Triclinic YAl2ScO6 from first principles

YAl2ScO6 was derived from Y3ScO6 (R-3) by replacing 66.7% of the Y by La in an ordered pattern, then replacing La by Al.

We optimised the atoms and lattice with plane-wave PBEsol in our DFT code. We then ran the hybrid HSE06 (VASP) on the result.

Computing times, on virtual CPUs of a shared AMD EPYC server
Method | k-points | One run
PBEsol (our DFT code) | 3×3×3 | 36 s on 1 CPU
HSE06 (VASP) | 2×2×2 | not given
M08-HX (VASP) | 2×2×2 | not given
HSE06+BSE (VASP) | 3×3×3 | not given
One run is the wall time to compute the 20-atom cell from scratch, at fixed geometry with those k-points, plus any analysis of its bands, orbitals and charges, which differs between methods. The time of a method with +BSE in its name includes its semilocal bands and screening, but not the run whose gap it borrows.

Triclinic, P1 (No. 1), with a = 5.877 Å, b = 6.022 Å, c = 6.280 Å, α = 89.6°, β = 87.1°, γ = 87.1°
O (0.351, 0.065, 0.875), (0.692, 0.994, 0.121), (0.970, 0.943, 0.671), (0.065, 0.103, 0.305), (0.085, 0.708, 0.048), (0.874, 0.350, 0.028), (0.822, 0.626, 0.404), (0.173, 0.361, 0.569), (0.375, 0.401, 0.190), (0.567, 0.507, 0.814), (0.577, 0.138, 0.509), (0.359, 0.777, 0.441)
Sc (0.018, 0.035, 0.980), (0.494, 0.472, 0.504)
Al (0.052, 0.434, 0.256), (0.557, 0.251, 0.995), (0.810, 0.958, 0.410), (0.269, 0.051, 0.547)
Y (0.947, 0.578, 0.752), (0.444, 0.748, 0.081)

At 0 K, PBEsol finds no imaginary vibration at the zone centre.

Band gap (eV): PBEsol gives 3.81, HSE06 gives 5.52
Formation energy (eV/atom): PBEsol gives −3.190
Volume per atom (Å³): PBEsol gives 11.08
Mean static permittivity: PBEsol gives 18.0

In PBEsol the gap is nearly direct; the valence edge is mainly O p. M08-HX typically makes a semiconductor's gap 2.1 eV too wide. The hybrid M08-HX in the program VASP disagrees on the band gap, giving 8.35 eV. r2SCAN in our DFT code has no result, as its relaxation didn't settle in 14 steps. Excitons were added by the Bethe-Salpeter equation (HSE06+BSE, in VASP), on r2SCAN bands moved rigidly to the gap of HSE06. The equation's k-mesh and limited bands can put its refractive index 5% off, or 10% near the absorption edge. HSE06's gap is often 1 to 3 eV too narrow in a wide-gap crystal, and about 1 eV in a thin film, which puts the excitons too low by as much, and an index up to 15% too high. In HSE06+BSE, the mean refractive index at 589 nm is 1.99.